Relaxed structures: Sr2ScNbO6

One point defect at a time was put into Sr2ScNbO6: Sr vacancy; O interstitial. The perfect cell has 30 atoms. Its lattice was held, and the atoms relaxed.

Sr2ScNbO6 (C2/m), relaxed in r2SCAN:
{"group": "C2/m", "cell": {"a": 9.852, "b": 5.699, "c": 5.731, "beta": 125.46}, "sites": [["Nb", "2d", 0, 0.5, 0.5], ["O", "4i", 0.2431, 0.5, 0.8094], ["O", "8j", 0.0355, 0.2555, 0.2927], ["Sc", "2a", 0, 0, 0], ["Sr", "4i", 0.2498, 0, 0.7438]]}

A neutral Sr vacancy in Sr2ScNbO6 (C2/m), 30-atom cell, spin-polarized, relaxed in r2SCAN:
29
Lattice="-3.3236 0 4.6694 6.528 0 4.667 -4.9258 8.5483 0.0012" pbc="T T T"
O -0.739 1.578 1.142
Sr -3.304 5.635 1.211
O -0.712 4.3 1.36
Nb -1.646 2.79 2.363
O -2.72 1.46 3.268
O -2.696 4.226 3.346
O 2.5 1.462 3.397
O -2.425 7.086 3.398
Sr -0.036 5.678 3.502
O -0.272 2.939 3.721
O -5.198 5.61 3.722
O 4.693 0 3.763
Sc -3.283 0 4.662
Sc 1.578 2.817 4.675
Sc -3.348 5.731 4.677
O 3.419 2.974 5.632
O -1.507 5.575 5.634
O -1.531 0 5.732
Sr 3.203 0 5.806
O 0.864 6.971 5.81
Sr -1.702 2.913 5.879
O 0.891 4.249 6.028
O 1.022 1.382 6.063
O -3.904 7.167 6.064
Nb -0.081 0 6.923
Nb -0.044 5.758 7.031
O -1.118 7.088 7.937
O -1.093 4.322 8.014
Sr 1.566 2.871 8.17

A neutral Sr vacancy in Sr2ScNbO6 (C2/m), 30-atom cell, spin-polarized, relaxed in PBEsol:
29
Lattice="-3.307 0 4.6487 6.4912 0 4.6433 -4.8991 8.5046 0.0027" pbc="T T T"
O -0.693 1.599 1.137
Sr -3.285 5.597 1.216
O -0.712 4.307 1.382
Nb -1.638 2.78 2.353
O -2.707 1.434 3.23
O 2.468 1.484 3.34
O -2.709 4.189 3.342
O -2.431 7.021 3.343
Sr -0.041 5.693 3.49
O -0.287 2.935 3.729
O -5.186 5.57 3.731
O 4.66 0 3.758
Sc -3.276 0 4.638
Sc 1.565 2.802 4.65
Sc -3.334 5.703 4.653
O 3.41 2.965 5.591
O -1.489 5.539 5.594
O -1.515 0 5.689
Sr 3.183 0 5.784
O 0.899 6.906 5.783
Sr -1.693 2.908 5.862
O 1.037 1.364 6.022
O 0.88 4.197 6.028
O -3.862 7.141 6.025
Nb -0.087 0 6.917
Nb -0.046 5.724 6.999
O -1.115 7.07 7.876
O -1.117 4.316 7.988
Sr 1.551 2.811 8.136

A neutral O interstitial in Sr2ScNbO6 (C2/m), 30-atom cell, relaxed in r2SCAN:
31
Lattice="-3.3236 0 4.6694 6.528 0 4.667 -4.9258 8.5483 0.0012" pbc="T T T"
Sr -3.302 5.819 1.166
O -0.757 1.499 1.347
Nb -1.67 2.983 2.347
O -2.731 4.341 3.238
O -2.733 1.569 3.316
Sr 0.081 5.887 3.346
O -2.765 7.255 3.33
O 2.308 1.466 3.432
Sr -0.071 0.118 3.528
O -0.23 8.48 3.677
O -0.299 2.884 3.775
O -5.197 5.603 3.757
Sc -3.348 5.777 4.63
Sc -3.318 0.088 4.672
Sc 1.591 2.979 4.686
O -1.234 5.275 5.288
O 3.509 2.97 5.539
O -1.519 0.304 5.666
Sr 3.273 0.328 5.785
Sr -1.746 2.83 5.908
O -4.283 7.201 5.898
O -3.888 4.31 6.04
O -1.787 6.395 6.017
O 0.922 7.148 6.039
O 0.974 1.476 6.05
O 1.088 4.369 6.098
Nb -0.089 0.085 6.997
Nb 0.006 5.755 7.043
O -1.164 4.398 7.906
Sr 1.603 2.931 8.142
O -0.82 7.153 8.271

A neutral O interstitial in Sr2ScNbO6 (C2/m), 30-atom cell, relaxed in PBEsol:
31
Lattice="-3.307 0 4.6487 6.4912 0 4.6433 -4.8991 8.5046 0.0027" pbc="T T T"
Sr -3.288 5.799 1.164
O -0.737 1.484 1.36
Nb -1.661 2.969 2.338
O -2.732 4.324 3.213
O -2.738 1.56 3.292
Sr 0.091 5.868 3.313
O -2.777 7.215 3.297
O 2.264 1.45 3.414
Sr -0.072 0.119 3.507
O -0.247 8.433 3.686
O -0.312 2.868 3.781
O -5.184 5.567 3.767
Sc -3.335 5.747 4.605
Sc -3.303 0.089 4.653
Sc 1.579 2.967 4.665
O -1.203 5.243 5.25
O 3.5 2.946 5.493
O -1.494 0.311 5.61
Sr 3.251 0.337 5.759
Sr -1.743 2.812 5.885
O -4.245 7.159 5.884
O 0.981 1.478 6.041
O -3.851 4.286 6.02
O -1.766 6.362 5.966
O 0.934 7.119 6.031
O 1.106 4.349 6.08
Nb -0.092 0.088 6.967
Nb 0.003 5.723 7.007
O -1.175 4.366 7.854
Sr 1.597 2.924 8.1
O -0.843 7.107 8.232
